Relaxed structures: CsO4I

Films of CsO4I with (001) faces were cut to different thicknesses. Each has the bulk's composition, and bare surfaces. The in-plane lattice was held at the bulk's, and all atoms relaxed.

CsO4I (Pnma), relaxed in HSE06:
{"group": "Pnma", "cell": {"a": 5.994, "b": 6.149, "c": 14.643}, "sites": [["Cs", "4c", 0.0174, 0.25, 0.1295], ["I", "4c", 0.0296, 0.75, 0.3831], ["O", "4c", 0.1464, 0.25, 0.5205], ["O", "4c", 0.1879, 0.25, 0.9176], ["O", "8d", 0.0242, 0.0153, 0.6826]]}

CsO4I (Pnma), relaxed in PBEsol:
{"group": "Pnma", "cell": {"a": 5.837, "b": 6.02, "c": 14.401}, "sites": [["Cs", "4c", 0.0189, 0.25, 0.1301], ["I", "4c", 0.0369, 0.75, 0.3844], ["O", "4c", 0.1422, 0.25, 0.5151], ["O", "4c", 0.1678, 0.25, 0.9181], ["O", "8d", 0.0207, 0.0074, 0.6831]]}

CsO4I (Pnma), relaxed in r2SCAN:
{"group": "Pnma", "cell": {"a": 5.829, "b": 6.056, "c": 14.431}, "sites": [["Cs", "4c", 0.021, 0.25, 0.13], ["I", "4c", 0.0404, 0.75, 0.3839], ["O", "4c", 0.1363, 0.25, 0.5159], ["O", "4c", 0.1655, 0.25, 0.9168], ["O", "8d", 0.0173, 0.0104, 0.683]]}

CsO4I (Pnma), relaxed in r2SCAN+rVV10:
{"group": "Pnma", "cell": {"a": 5.65, "b": 6.023, "c": 14.197}, "sites": [["Cs", "4c", 0.0254, 0.25, 0.1296], ["I", "4c", 0.0491, 0.75, 0.3833], ["O", "4c", 0.1252, 0.25, 0.5126], ["O", "4c", 0.1456, 0.25, 0.914], ["O", "8d", 0.0139, 0.0094, 0.6843]]}

The (001) surface of CsO4I (Pnma), 7.2 Å film, relaxed in HSE06:
12
Lattice="5.9977 0 0 0 6.144 0 0 0 18.2746" pbc="T T F"
O 2.747 3.161 6.499
O 2.747 6.055 6.499
Cs 0.106 1.536 7.271
I 3.114 4.608 7.435
O 4.84 4.608 7.844
O 2.143 4.608 8.91
O 3.855 1.536 9.365
O 1.158 1.536 10.43
I 2.884 1.536 10.84
Cs 5.892 4.608 11.004
O 3.25 0.089 11.776
O 3.25 2.983 11.776

The (001) surface of CsO4I (Pnma), 7.2 Å film, relaxed in PBEsol:
12
Lattice="5.8374 0 0 0 6.0195 0 0 0 18.2746" pbc="T T F"
O 2.749 3.05 6.528
O 2.749 5.979 6.528
Cs 0.118 1.505 7.293
I 3.099 4.515 7.483
O 4.845 4.515 7.914
O 2.102 4.515 8.968
O 3.735 1.505 9.306
O 0.993 1.505 10.36
I 2.738 1.505 10.791
Cs 5.72 4.515 10.981
O 3.089 0.04 11.746
O 3.089 2.969 11.746

The (001) surface of CsO4I (Pnma), 7.2 Å film, relaxed in r2SCAN:
12
Lattice="5.8195 0 0 0 6.0588 0 0 0 18.2746" pbc="T T F"
O 2.787 3.089 6.538
O 2.787 5.999 6.538
Cs 0.115 1.515 7.248
I 3.124 4.544 7.492
O 4.855 4.544 7.933
O 2.124 4.544 8.961
O 3.696 1.515 9.313
O 0.965 1.515 10.341
I 2.695 1.515 10.782
Cs 5.704 4.544 11.027
O 3.032 0.059 11.737
O 3.032 2.97 11.737

The (001) surface of CsO4I (Pnma), 7.2 Å film, relaxed in r2SCAN+rVV10:
12
Lattice="5.6512 0 0 0 6.0219 0 0 0 18.2746" pbc="T T F"
O 2.75 3.063 6.562
O 2.75 5.969 6.562
Cs 0.123 1.505 7.236
I 3.084 4.516 7.521
O 4.816 4.516 7.954
O 2.099 4.516 8.999
O 3.552 1.505 9.275
O 0.835 1.505 10.32
I 2.567 1.505 10.754
Cs 5.529 4.516 11.039
O 2.901 0.053 11.713
O 2.901 2.958 11.713

The (001) surface of CsO4I (Pnma), 14.4 Å film, relaxed in HSE06:
24
Lattice="5.9977 0 0 0 6.144 0 0 0 25.4759" pbc="T T F"
O 2.719 3.16 6.502
O 2.719 6.056 6.502
Cs 0.08 1.536 7.194
I 3.146 4.608 7.411
O 4.895 4.608 7.699
O 2.294 4.608 8.956
O 4.001 1.536 9.481
O 1.189 1.536 10.204
I 2.848 1.536 10.815
Cs 5.872 4.608 10.959
O 3.111 0.097 11.799
O 3.111 2.975 11.799
O 0.112 0.097 13.677
O 0.112 2.975 13.677
Cs 2.873 4.608 14.517
I 5.847 1.536 14.661
O 4.188 1.536 15.272
O 1.002 1.536 15.995
O 5.293 4.608 16.52
O 1.897 4.608 17.777
I 0.147 4.608 18.065
Cs 3.079 1.536 18.282
O 5.718 3.16 18.973
O 5.718 6.056 18.973

The (001) surface of CsO4I (Pnma), 14.4 Å film, relaxed in PBEsol:
24
Lattice="5.8374 0 0 0 6.0195 0 0 0 25.4759" pbc="T T F"
O 2.704 3.048 6.594
O 2.704 5.981 6.594
Cs 0.075 1.505 7.269
I 3.116 4.515 7.523
O 4.887 4.515 7.831
O 2.239 4.515 9.082
O 3.861 1.505 9.456
O 1.027 1.505 10.244
I 2.72 1.505 10.831
Cs 5.688 4.515 10.987
O 3.002 0.049 11.826
O 3.002 2.961 11.826
O 0.083 0.049 13.65
O 0.083 2.961 13.65
Cs 2.77 4.515 14.489
I 5.639 1.505 14.645
O 3.946 1.505 15.232
O 0.943 1.505 16.02
O 5.158 4.515 16.394
O 1.968 4.515 17.645
I 0.197 4.515 17.953
Cs 2.993 1.505 18.207
O 5.623 3.048 18.882
O 5.623 5.981 18.882

The (001) surface of CsO4I (Pnma), 14.4 Å film, relaxed in r2SCAN:
24
Lattice="5.8195 0 0 0 6.0588 0 0 0 25.4759" pbc="T T F"
O 2.727 3.086 6.598
O 2.727 6.002 6.598
Cs 0.065 1.515 7.212
I 3.138 4.544 7.521
O 4.899 4.544 7.812
O 2.282 4.544 9.077
O 3.836 1.515 9.471
O 1.013 1.515 10.215
I 2.685 1.515 10.824
Cs 5.653 4.544 10.982
O 2.947 0.069 11.818
O 2.947 2.961 11.818
O 0.037 0.069 13.658
O 0.037 2.961 13.658
Cs 2.743 4.544 14.494
I 5.595 1.515 14.652
O 3.923 1.515 15.261
O 0.926 1.515 16.005
O 5.192 4.544 16.399
O 1.989 4.544 17.664
I 0.228 4.544 17.955
Cs 2.975 1.515 18.263
O 5.636 3.086 18.877
O 5.636 6.002 18.877

The (001) surface of CsO4I (Pnma), 14.4 Å film, relaxed in r2SCAN+rVV10:
24
Lattice="5.6512 0 0 0 6.0219 0 0 0 25.4759" pbc="T T F"
O 2.683 3.06 6.67
O 2.683 5.973 6.67
Cs 0.068 1.505 7.258
I 3.091 4.516 7.595
O 4.853 4.516 7.878
O 2.248 4.516 9.159
O 3.675 1.505 9.466
O 0.88 1.505 10.278
I 2.564 1.505 10.853
Cs 5.47 4.516 11.009
O 2.846 0.062 11.844
O 2.846 2.949 11.844
O 0.021 0.062 13.632
O 0.021 2.949 13.632
Cs 2.644 4.516 14.467
I 5.39 1.505 14.623
O 3.705 1.505 15.198
O 0.849 1.505 16.01
O 5.074 4.516 16.317
O 2.027 4.516 17.598
I 0.265 4.516 17.881
Cs 2.894 1.505 18.218
O 5.508 3.06 18.806
O 5.508 5.973 18.806

The (001) surface of CsO4I (Pnma), 21.6 Å film, relaxed in HSE06:
36
Lattice="5.9977 0 0 0 6.144 0 0 0 32.6773" pbc="T T F"
O 2.728 3.16 6.448
O 2.728 6.056 6.448
Cs 0.089 1.536 7.144
I 3.148 4.608 7.359
O 4.896 4.608 7.661
O 2.283 4.608 8.897
O 3.992 1.536 9.404
O 1.192 1.536 10.169
I 2.86 1.536 10.756
Cs 5.887 4.608 10.915
O 3.139 0.096 11.735
O 3.139 2.976 11.735
O 0.139 0.094 13.655
O 0.139 2.978 13.655
Cs 2.886 4.608 14.456
I 5.819 1.536 14.619
O 4.128 1.536 15.136
O 0.883 1.536 16.026
O 5.114 4.608 16.652
O 1.87 4.608 17.542
I 0.179 4.608 18.058
Cs 3.111 1.536 18.222
O 5.859 3.166 19.022
O 5.859 6.05 19.022
O 2.859 3.168 20.942
O 2.859 6.048 20.942
Cs 0.111 1.536 21.763
I 3.138 4.608 21.921
O 4.805 4.608 22.508
O 2.005 4.608 23.274
O 3.714 1.536 23.78
O 1.101 1.536 25.017
I 2.849 1.536 25.318
Cs 5.909 4.608 25.534
O 3.27 0.088 26.23
O 3.27 2.984 26.23

The (001) surface of CsO4I (Pnma), 21.6 Å film, relaxed in PBEsol:
36
Lattice="5.8374 0 0 0 6.0195 0 0 0 32.6773" pbc="T T F"
O 2.707 3.048 6.593
O 2.707 5.981 6.593
Cs 0.081 1.505 7.261
I 3.122 4.515 7.521
O 4.893 4.515 7.823
O 2.251 4.515 9.082
O 3.872 1.505 9.442
O 1.041 1.505 10.243
I 2.737 1.505 10.822
Cs 5.71 4.515 10.996
O 3.023 0.048 11.814
O 3.023 2.961 11.814
O 0.11 0.045 13.688
O 0.11 2.965 13.688
Cs 2.797 4.515 14.478
I 5.618 1.505 14.663
O 3.897 1.505 15.16
O 0.835 1.505 16.104
O 5.003 4.515 16.574
O 1.94 4.515 17.518
I 0.22 4.515 18.015
Cs 3.04 1.505 18.199
O 5.727 3.054 18.989
O 5.727 5.975 18.989
O 2.815 3.058 20.864
O 2.815 5.971 20.864
Cs 0.127 1.505 21.682
I 3.101 4.515 21.856
O 4.796 4.515 22.434
O 1.965 4.515 23.235
O 3.586 1.505 23.595
O 0.945 1.505 24.855
I 2.716 1.505 25.156
Cs 5.757 4.515 25.416
O 3.131 0.039 26.084
O 3.131 2.971 26.084

The (001) surface of CsO4I (Pnma), 21.6 Å film, relaxed in r2SCAN:
36
Lattice="5.8195 0 0 0 6.0588 0 0 0 32.6773" pbc="T T F"
O 2.751 3.087 6.577
O 2.751 6.002 6.577
Cs 0.089 1.515 7.21
I 3.149 4.544 7.506
O 4.905 4.544 7.825
O 2.265 4.544 9.047
O 3.823 1.515 9.43
O 1.018 1.515 10.234
I 2.702 1.515 10.808
Cs 5.683 4.544 10.987
O 2.986 0.067 11.795
O 2.986 2.962 11.795
O 0.085 0.064 13.685
O 0.085 2.965 13.685
Cs 2.776 4.544 14.472
I 5.575 1.515 14.653
O 3.863 1.515 15.138
O 0.792 1.515 16.095
O 5.028 4.544 16.583
O 1.956 4.544 17.539
I 0.245 4.544 18.024
Cs 3.043 1.515 18.205
O 5.734 3.094 18.992
O 5.734 5.995 18.992
O 2.834 3.097 20.883
O 2.834 5.991 20.883
Cs 0.136 1.515 21.69
I 3.117 4.544 21.869
O 4.802 4.544 22.443
O 1.996 4.544 23.247
O 3.555 1.515 23.631
O 0.915 1.515 24.852
I 2.671 1.515 25.172
Cs 5.73 4.544 25.467
O 3.069 0.057 26.1
O 3.069 2.972 26.1

The (001) surface of CsO4I (Pnma), 21.6 Å film, relaxed in r2SCAN+rVV10:
36
Lattice="5.6512 0 0 0 6.0219 0 0 0 32.6773" pbc="T T F"
O 2.74 3.06 6.708
O 2.74 5.972 6.708
Cs 0.126 1.505 7.308
I 3.14 4.516 7.637
O 4.899 4.516 7.938
O 2.28 4.516 9.192
O 3.706 1.505 9.493
O 0.921 1.505 10.338
I 2.612 1.505 10.892
Cs 5.526 4.516 11.067
O 2.905 0.06 11.878
O 2.905 2.951 11.878
O 0.074 0.057 13.712
O 0.074 2.954 13.712
Cs 2.679 4.516 14.504
I 5.374 1.505 14.674
O 3.651 1.505 15.119
O 0.713 1.505 16.148
O 4.938 4.516 16.529
O 2 4.516 17.558
I 0.277 4.516 18.003
Cs 2.972 1.505 18.173
O 5.577 3.068 18.965
O 5.577 5.965 18.965
O 2.746 3.071 20.799
O 2.746 5.961 20.799
Cs 0.125 1.505 21.61
I 3.039 4.516 21.785
O 4.73 4.516 22.339
O 1.946 4.516 23.185
O 3.371 1.505 23.486
O 0.752 1.505 24.739
I 2.512 1.505 25.04
Cs 5.526 4.516 25.37
O 2.911 0.05 25.969
O 2.911 2.961 25.969
